Orthorhombic Ti2Mg3Al3 from first principles

This crystal was derived from Ti2Zn3Al3 (Pmmm) by replacing Zn by Mg.

Method
We optimised the atoms and lattice with plane-wave r2SCAN in VASP, keeping the symmetry. For comparison we relaxed it with the machine-learned potential MACE-MPA-0.

Computing times, on virtual CPUs of a shared AMD EPYC server
Method | k-points | One run
r2SCAN (VASP) | 10×10×5 | not given
r2SCAN (GPAW) | 10×10×5 | 4.6 min on 8 CPUs
mBEEF (VASP) | 10×10×5 | not given
MACE-MPA-0 | n/a | under 1 s on 1 CPU
PBEsol+DMFT (w2dynamics) | 8×8×4 | not given
One run is the wall time to compute the 8-atom cell from scratch, at fixed geometry with those k-points, plus any analysis of its bands, orbitals and charges, which differs between methods. DMFT's k-points and times are for primitive cells, which can have fewer atoms, and one run covers its bands and all the iterations of its loop.

The density of states is a broadened average over interpolated bands, and can be 20% or more from the value at the Fermi level itself.

Structure
data_Ti2Mg3Al3
_symmetry_space_group_name_H-M 'Pmmm'
_symmetry_Int_Tables_number 47
_cell_length_a 4.109
_cell_length_b 4.202
_cell_length_c 8.098
_cell_angle_alpha 90
_cell_angle_beta 90
_cell_angle_gamma 90
loop_
_atom_site_label
_atom_site_fract_x
_atom_site_fract_y
_atom_site_fract_z
Al1 0.5 0 0
Al2 0.5 0 0.5
Al3 0 0.5 0.5
Ti1 0 0 0.2622
Mg1 0 0.5 0
Mg2 0.5 0.5 0.2535

Properties
Method | Formation energy (eV/atom) | Volume per atom (Å³) | Bulk modulus (GPa) | Density of states at E_F (states/eV per atom)
r2SCAN | −0.183 | 17.48 | n/a | 0.45
MACE-MPA-0 | −0.160 | 17.64 | 72 | n/a

It has no band gap in r2SCAN, and the states at the Fermi level are mainly Ti d. Dynamical mean-field theory (PBEsol+DMFT in w2dynamics; U = 3.7 eV and J = 0.57 eV on Ti d) describes the paramagnet at 600 K. Such results depend on U and J. The paramagnet is a Fermi liquid. It has a mass enhancement of 1.3 and no large unscreened d moment.

Stability
At 0 K, MACE-MPA-0 finds no imaginary vibration in a supercell of 32 atoms.